Orthorhombic SnGe2Se2Te from first principles

The starting structure is that of GeSe (Fm-3m), with 1/3 of the Ge replaced by Sn and 1/3 of the Se replaced by Te in one ordered arrangement.

How was it computed?
GPAW relaxed the cell in PBEsol, with GPAW's PBE PAW data sets, plane waves to 550 eV, Gaussian smearing of 0.1 eV. A copy was also relaxed with the machine-learned potential MACE-MPA-0 and PBE (VASP).

Computing times, on virtual CPUs of a shared server
Method | k-points | One run
PBEsol (GPAW) | 9×9×9 | 3.6 min on 4 CPUs
PBE (VASP) | 9×9×9 | not given
TPSS (VASP) | 9×9×9 | not given
MACE-MPA-0 | n/a | under 1 s on 1 CPU
One run is the wall time to compute the 6-atom cell from scratch, at fixed geometry with those k-points, plus any analysis of its bands, orbitals and charges, which differs between methods.

A machine-learned potential finds that this structure, once disturbed, distorts and gains at least 33 meV per atom.

Where are the atoms?
The crystal is orthorhombic (Immm). Its primitive cell in extended XYZ format, in Å:
6
Lattice="-4.0854 0 0 0 5.8715 0 2.0427 -2.9357 -6.1541" pbc="T T T"
Ge 0 0 -4
Ge -2.043 2.936 -2.154
Se 0 2.936 -4.024
Se -2.043 0 -2.13
Sn 0 0 0
Te 0 2.936 0

Sn has 4 Se at 2.95 and 2 Te at 2.94 Å; Ge has 4 Se at 2.77 to 2.94 and 2 Te at 2.97 Å.

What does the calculation predict?
Property | PBEsol | MACE-MPA-0 | PBE
Formation energy (eV/atom) | −0.217 | −0.218 | −0.207
Volume per atom (Å³) | 24.60 | 25.85 | 26.11

It has no band gap in PBEsol.

What is known of its stability?
At 0 K, MACE-MPA-0 finds it unstable, with imaginary vibration at the zone centre (down to 94i cm⁻¹).